Relaxed structures: EuRhAl4Si2

In EuRhAl4Si2, a fraction x of the Si atoms was replaced by Ge. Every composition used one cell of 16 atoms with 4 of these sites, and the atoms and the lattice relaxed.

EuRhAl4Si2 (P4/mmm), spin-polarized, relaxed in PBEsol (VASP):
{"group": "P4/mmm", "cell": {"a": 4.144, "c": 8.186}, "sites": [["Al", "4i", 0, 0.5, 0.3305], ["Eu", "1a", 0, 0, 0], ["Rh", "1b", 0, 0, 0.5], ["Si", "2h", 0.5, 0.5, 0.1415]]}

EuRhAl4Ge2 (P4/mmm), spin-polarized, relaxed in PBEsol (VASP):
{"group": "P4/mmm", "cell": {"a": 4.178, "c": 8.341}, "sites": [["Al", "4i", 0, 0.5, 0.3354], ["Eu", "1a", 0, 0, 0], ["Ge", "2h", 0.5, 0.5, 0.1466], ["Rh", "1b", 0, 0, 0.5]]}
